Relaxed structures: CaCuP

Biaxial strain was applied to CaCuP in the (0001) plane. Positive strain is tensile. Indices refer to the conventional cell of the ordered crystal (P63/mmc). The atoms and the rest of the lattice relaxed, so that the only stress is the imposed one.

CaCuP (P63/mmc), -1% biaxial strain in the (0001) plane, relaxed in r2SCAN (VASP):
{"group": "P6_3/mmc", "cell": {"a": 3.974, "c": 7.96}, "sites": [["Ca", "2a", 0, 0, 0], ["Cu", "2d", "1/3", "2/3", 0.75], ["P", "2c", "1/3", "2/3", 0.25]]}

CaCuP (P63/mmc), -1% biaxial strain in the (0001) plane, relaxed in PBEsol (Quantum ESPRESSO) (doubtful):
{"group": "P6_3/mmc", "cell": {"a": 3.941, "c": 7.855}, "sites": [["Ca", "2a", 0, 0, 0], ["Cu", "2d", "1/3", "2/3", 0.75], ["P", "2c", "1/3", "2/3", 0.25]]}

CaCuP (P63/mmc), -0.5% biaxial strain in the (0001) plane, relaxed in r2SCAN (VASP):
{"group": "P6_3/mmc", "cell": {"a": 3.994, "c": 7.93}, "sites": [["Ca", "2a", 0, 0, 0], ["Cu", "2d", "1/3", "2/3", 0.75], ["P", "2c", "1/3", "2/3", 0.25]]}

CaCuP (P63/mmc), +0.5% biaxial strain in the (0001) plane, relaxed in r2SCAN (VASP):
{"group": "P6_3/mmc", "cell": {"a": 4.034, "c": 7.873}, "sites": [["Ca", "2a", 0, 0, 0], ["Cu", "2d", "1/3", "2/3", 0.75], ["P", "2c", "1/3", "2/3", 0.25]]}

CaCuP (P63/mmc), +1% biaxial strain in the (0001) plane, relaxed in r2SCAN (VASP):
{"group": "P6_3/mmc", "cell": {"a": 4.054, "c": 7.845}, "sites": [["Ca", "2a", 0, 0, 0], ["Cu", "2d", "1/3", "2/3", 0.75], ["P", "2c", "1/3", "2/3", 0.25]]}

CaCuP (P63/mmc), +1% biaxial strain in the (0001) plane, other dimensions held, relaxed in r2SCAN (VASP):
{"group": "P6_3/mmc", "cell": {"a": 4.054, "c": 7.9}, "sites": [["Ca", "2a", 0, 0, 0], ["Cu", "2d", "1/3", "2/3", 0.75], ["P", "2c", "1/3", "2/3", 0.25]]}

CaCuP (P63/mmc), +1% biaxial strain in the (0001) plane, other dimensions held, relaxed in PBEsol (Quantum ESPRESSO) (doubtful):
{"group": "P6_3/mmc", "cell": {"a": 4.02, "c": 7.794}, "sites": [["Ca", "2a", 0, 0, 0], ["Cu", "2d", "1/3", "2/3", 0.75], ["P", "2c", "1/3", "2/3", 0.25]]}
